Relaxed structures: MgZnTe2

In MgZnTe2, a fraction x of the Zn atoms was replaced by Cd. Every composition used one cell of 12 atoms with 3 of these sites, and the atoms and the lattice relaxed.

Mg3Zn2CdTe6 (P31m), relaxed in PBEsol (VASP):
{"group": "P31m", "cell": {"a": 7.724, "c": 7.344}, "sites": [["Cd", "1a", 0, 0, 0.5003], ["Mg", "3c", 0, 0.6613, 0.9992], ["Te", "1a", 0, 0, 0.1166], ["Te", "2b", "1/3", "2/3", 0.1408], ["Te", "3c", 0, 0.6496, 0.6182], ["Zn", "2b", "1/3", "2/3", 0.4997]]}

Mg3ZnCd2Te6 (P31m), relaxed in PBEsol (VASP):
{"group": "P31m", "cell": {"a": 7.826, "c": 7.396}, "sites": [["Cd", "2b", "1/3", "2/3", 0.4994], ["Mg", "3c", 0, 0.672, 0.0011], ["Te", "1a", 0, 0, 0.1431], ["Te", "2b", "1/3", "2/3", 0.1186], ["Te", "3c", 0, 0.683, 0.6227], ["Zn", "1a", 0, 0, 0.4996]]}
